Relaxed structures: Ba2LaCu3O6

One point defect at a time was put into Ba2LaCu3O6: O vacancy (5-fold site); Ba vacancy. The perfect cell has 24 atoms. Its lattice was held, and the atoms relaxed.

A neutral O vacancy (5-fold site) in Ba2LaCu3O6 (P4/mmm), 24-atom cell, relaxed in PBEsol (VASP):
23
Lattice="0 5.5065 0 0 0 -5.5065 -11.9498 2.7533 2.7533" pbc="T T T"
O -4.346 1.369 -4.137
O -4.346 4.137 -4.137
O -10.303 2.753 -2.753
Cu -7.649 2.753 -2.753
Cu -4.227 2.753 -2.753
O -1.813 2.753 -2.753
Cu -0.013 2.753 -2.753
Ba -9.656 5.507 -2.753
La -5.972 5.507 -2.753
Ba -2.315 5.507 -2.753
O -4.346 1.369 -1.369
O -7.524 4.128 -1.379
O -4.346 4.137 -1.369
O -7.524 6.885 -1.379
Ba -9.656 2.753 0
La -5.972 2.753 0
Ba -2.315 2.753 0
O -10.167 5.507 0
Cu -7.675 5.507 0
Cu -4.287 5.507 0
Cu -0.16 5.507 0
O -7.524 4.128 1.379
O -7.524 6.885 1.379

A neutral Ba vacancy in Ba2LaCu3O6 (P4/mmm), 24-atom cell, relaxed in PBEsol (VASP):
{"group": "I4mm", "cell": {"a": 5.507, "c": 23.9}, "sites": [["Ba", "2a", 0, 0, 0.4016], ["Ba", "2a", 0, 0, 0.5952], ["Ba", "2a", 0, 0, 0.9059], ["Cu", "4b", 0, 0.5, 0.006], ["Cu", "4b", 0, 0.5, 0.1654], ["Cu", "4b", 0, 0.5, 0.3214], ["La", "2a", 0, 0, 0.2409], ["La", "2a", 0, 0, 0.7492], ["O", "4b", 0, 0.5, 0.0788], ["O", "4b", 0, 0.5, 0.4317], ["O", "8c", 0.2433, 0.2433, 0.6845], ["O", "8c", 0.2486, 0.2486, 0.3165]]}
